RuAl4Ni5 (P3m1)

RuAl4Ni5 was built from RuCo4Ni5 (P3m1; itself made from Co by substitution) by replacing Co by Al.

Method
Our DFT code relaxed the cell in PBEsol, with our DFT code's soft PAW datasets, plane waves to 420 eV, Gaussian smearing of 0.1 eV. That geometry also served for the hybrid HSE06 (our DFT code). A copy was also relaxed with the machine-learned potential PET-OMat-S and r2SCAN (VASP).

Computing times, on virtual CPUs of a shared AMD EPYC server
Method | k-points | One run
PBEsol (our DFT code) | 15×15×2 | 1.7 min on 1 CPU
r2SCAN (VASP) | 15×15×2 | not given
HISS (our DFT code) | 14×14×2 | 88 s on 16 CPUs
HSE06 (our DFT code) | 14×14×2 | 93 s on 16 CPUs
PET-OMat-S | n/a | under 1 s on 1 CPU
PBEsol+DMFT (w2dynamics) | 20×20×2 | not given
One run is the wall time to compute the 10-atom cell from scratch, at fixed geometry with those k-points, plus any analysis of its bands, orbitals and charges, which differs between methods. DMFT's k-points and times are for primitive cells, which can have fewer atoms, and one run covers its bands and all the iterations of its loop.

HSE06 tends to make a metal's bands too wide and its moments too large, so a GGA is often nearer to measurement. The density of states is a broadened average over interpolated bands, and can be 20% or more from the value at the Fermi level itself. Bulk RuAl4Ni5 was computed with parallel spins. At its relaxed geometry under PBEsol, one antiparallel start ends within 15 meV per magnetic atom, so the true order is left open.

Structure
The crystal is trigonal (P3m1). Its primitive cell in POSCAR format:
RuAl4Ni5
1.0
2.6705 0 0
-1.3353 2.3128 0
0 0 20.3452
Al Ni Ru
4 5 1
Direct
0.6667 0.3333 0.4375
0.6667 0.3333 0.6256
0 0 0.7458
0.6667 0.3333 0.8667
0.6667 0.3333 0.067
0 0 0.1601
0.6667 0.3333 0.2513
0 0 0.3453
0 0 0.5316
0 0 0.9689

Properties
Property | Method and value
Formation energy (eV/atom) | PBEsol gives −0.049, PET-OMat-S gives −0.060
Spin moment per atom (μB) | PBEsol gives 0.19, HSE06 gives 0.33, r2SCAN gives 0.34
Volume per atom (Å³) | PBEsol gives 12.57, PET-OMat-S gives 13.00
Bulk modulus (GPa) | PET-OMat-S gives 130
Density of states at E_F (states/eV per atom) | PBEsol gives 1.09, HSE06 gives 0.33, r2SCAN gives 0.78

It has no band gap in PBEsol, and the states at the Fermi level are mainly Ni d. It has none in HISS or HSE06 either. TM in the program VASP has no result, as it failed a test of convergence. Dynamical mean-field theory (PBEsol+DMFT in w2dynamics; U = 8.5 eV and J = 0.93 eV on Ni d; U = 4.7 eV and J = 0.62 eV on Ru d) describes the paramagnet at 600 K. Such results depend on U and J. The paramagnet is a Fermi liquid. It has a mass enhancement of 1.9 and no large unscreened d moment.

Stability
At 0 K, PET-OMat-S finds no imaginary vibration at the zone centre.